Relaxed structures: InAl2P2Sb

In InAl2P2Sb, every Sb atom was replaced by N or Bi. Each began in the structure of InAl2P2Sb, and the atoms and the lattice relaxed within its symmetry.

InAl2P2Sb (P3m1), relaxed in r2SCAN (our DFT code):
{"group": "P3m1", "cell": {"a": 4.098, "c": 10.243}, "sites": [["Al", "1b", "1/3", "2/3", 0.9931], ["Al", "1c", "2/3", "1/3", 0.693], ["In", "1a", 0, 0, 0.3083], ["P", "1a", 0, 0, 0.06], ["P", "1b", "1/3", "2/3", 0.7607], ["Sb", "1c", "2/3", "1/3", 0.435]]}

InAl2P2Sb (P3m1), relaxed in OFR2 (VASP):
{"group": "P3m1", "cell": {"a": 4.08, "c": 10.207}, "sites": [["Al", "1b", "1/3", "2/3", 0.9932], ["Al", "1c", "2/3", "1/3", 0.6934], ["In", "1a", 0, 0, 0.308], ["P", "1a", 0, 0, 0.0598], ["P", "1b", "1/3", "2/3", 0.7606], ["Sb", "1c", "2/3", "1/3", 0.435]]}

InAl2P2N (P3m1), relaxed in OFR2 (VASP):
{"group": "P3m1", "cell": {"a": 3.751, "c": 9.129}, "sites": [["Al", "1b", "1/3", "2/3", 0.9928], ["Al", "1c", "2/3", "1/3", 0.6399], ["In", "1a", 0, 0, 0.3631], ["N", "1c", "2/3", "1/3", 0.4341], ["P", "1a", 0, 0, 0.0852], ["P", "1b", "1/3", "2/3", 0.735]]}

InAl2P2Bi (P3m1), unstable to distortion according to a learned potential, relaxed in PBEsol (VASP):
{"group": "P3m1", "cell": {"a": 3.756, "c": 12.257}, "sites": [["Al", "1b", "1/3", "2/3", 0.9747], ["Al", "1c", "2/3", "1/3", 0.7118], ["Bi", "1c", "2/3", "1/3", 0.4806], ["In", "1a", 0, 0, 0.2611], ["P", "1a", 0, 0, 0.0417], ["P", "1b", "1/3", "2/3", 0.78]]}

InAl2P2Bi (P3m1), held on the lattice of InAl2P2Sb, relaxed in r2SCAN (our DFT code):
{"group": "P3m1", "cell": {"a": 4.098, "c": 10.242}, "sites": [["Al", "1b", "1/3", "2/3", 0.9928], ["Al", "1c", "2/3", "1/3", 0.7028], ["Bi", "1c", "2/3", "1/3", 0.4385], ["In", "1a", 0, 0, 0.2994], ["P", "1a", 0, 0, 0.0542], ["P", "1b", "1/3", "2/3", 0.7623]]}

InAl2P2Bi (P3m1), held on the lattice of InAl2P2Sb, relaxed in PBEsol (VASP):
{"group": "P3m1", "cell": {"a": 4.071, "c": 10.233}, "sites": [["Al", "1b", "1/3", "2/3", 0.9928], ["Al", "1c", "2/3", "1/3", 0.7054], ["Bi", "1c", "2/3", "1/3", 0.4399], ["In", "1a", 0, 0, 0.2969], ["P", "1a", 0, 0, 0.0529], ["P", "1b", "1/3", "2/3", 0.7622]]}

InAl2P2Bi (P3m1), held on the lattice of InAl2P2Sb, relaxed in OFR2 (VASP):
{"group": "P3m1", "cell": {"a": 4.08, "c": 10.206}, "sites": [["Al", "1b", "1/3", "2/3", 0.9929], ["Al", "1c", "2/3", "1/3", 0.7027], ["Bi", "1c", "2/3", "1/3", 0.4388], ["In", "1a", 0, 0, 0.2993], ["P", "1a", 0, 0, 0.0542], ["P", "1b", "1/3", "2/3", 0.7621]]}
